Relaxed structures: Y2GeO5

Biaxial strain was applied to Y2GeO5 in the (001) plane. Positive strain is tensile. The atoms and the rest of the lattice relaxed, so that the only stress is the imposed one.

Y2GeO5 (C2/c), relaxed in PBE (VASP):
{"group": "C2/c", "cell": {"a": 14.934, "b": 6.92, "c": 10.605, "beta": 121.66}, "sites": [["Ge", "8f", 0.1848, 0.4057, 0.8067], ["O", "8f", 0.0151, 0.095, 0.3947], ["O", "8f", 0.0846, 0.4851, 0.6291], ["O", "8f", 0.1195, 0.2052, 0.8314], ["O", "8f", 0.1956, 0.1557, 0.1782], ["O", "8f", 0.2051, 0.4192, 0.4398], ["Y", "8f", 0.0368, 0.2417, 0.9701], ["Y", "8f", 0.1388, 0.1212, 0.3402]]}

Y2GeO5 (C2/c), -1.6% biaxial strain in the (001) plane, relaxed in PBE (VASP):
{"group": "C2/c", "cell": {"a": 14.696, "b": 6.809, "c": 10.791, "beta": 121.03}, "sites": [["Ge", "8f", 0.1828, 0.4062, 0.8083], ["O", "8f", 0.0132, 0.0903, 0.3923], ["O", "8f", 0.0817, 0.4826, 0.6338], ["O", "8f", 0.1237, 0.205, 0.8449], ["O", "8f", 0.1982, 0.1572, 0.183], ["O", "8f", 0.2042, 0.4174, 0.4397], ["Y", "8f", 0.0415, 0.2423, 0.9784], ["Y", "8f", 0.1398, 0.1191, 0.3405]]}

Y2GeO5 (C2/c), -0.8% biaxial strain in the (001) plane, relaxed in PBE (VASP):
{"group": "C2/c", "cell": {"a": 14.815, "b": 6.865, "c": 10.681, "beta": 121.36}, "sites": [["Ge", "8f", 0.1839, 0.4061, 0.8075], ["O", "8f", 0.0145, 0.0932, 0.3939], ["O", "8f", 0.0834, 0.4848, 0.6314], ["O", "8f", 0.121, 0.2048, 0.8365], ["O", "8f", 0.1965, 0.1561, 0.1799], ["O", "8f", 0.2046, 0.4188, 0.4403], ["Y", "8f", 0.0386, 0.2418, 0.9731], ["Y", "8f", 0.1392, 0.1207, 0.3401]]}

Y2GeO5 (C2/c), +0.8% biaxial strain in the (001) plane, relaxed in PBE (VASP):
{"group": "C2/c", "cell": {"a": 15.054, "b": 6.976, "c": 10.548, "beta": 121.95}, "sites": [["Ge", "8f", 0.1855, 0.4053, 0.8058], ["O", "8f", 0.0154, 0.0962, 0.3952], ["O", "8f", 0.0857, 0.4841, 0.6266], ["O", "8f", 0.1188, 0.2061, 0.8282], ["O", "8f", 0.195, 0.1554, 0.1772], ["O", "8f", 0.2057, 0.4189, 0.4387], ["Y", "8f", 0.0355, 0.2418, 0.9682], ["Y", "8f", 0.1386, 0.121, 0.3406]]}

Y2GeO5 (C2/c), +1.6% biaxial strain in the (001) plane, relaxed in PBE (VASP):
{"group": "C2/c", "cell": {"a": 15.173, "b": 7.031, "c": 10.501, "beta": 122.24}, "sites": [["Ge", "8f", 0.1862, 0.4049, 0.8048], ["O", "8f", 0.0155, 0.0972, 0.3954], ["O", "8f", 0.0867, 0.4827, 0.624], ["O", "8f", 0.1183, 0.2072, 0.8256], ["O", "8f", 0.1944, 0.1552, 0.1765], ["O", "8f", 0.2062, 0.4184, 0.4372], ["Y", "8f", 0.0345, 0.2421, 0.967], ["Y", "8f", 0.1384, 0.1205, 0.3413]]}

Y2GeO5 (C2/c), +1.6% biaxial strain in the (001) plane, other dimensions held, relaxed in PBE (VASP):
{"group": "C2/c", "cell": {"a": 15.173, "b": 7.031, "c": 10.652, "beta": 122.07}, "sites": [["Ge", "8f", 0.1856, 0.4047, 0.8053], ["O", "8f", 0.0144, 0.0945, 0.3938], ["O", "8f", 0.0857, 0.4788, 0.6258], ["O", "8f", 0.1214, 0.2079, 0.8336], ["O", "8f", 0.1955, 0.155, 0.1791], ["O", "8f", 0.2069, 0.416, 0.4348], ["Y", "8f", 0.037, 0.2414, 0.972], ["Y", "8f", 0.1391, 0.1178, 0.3422]]}
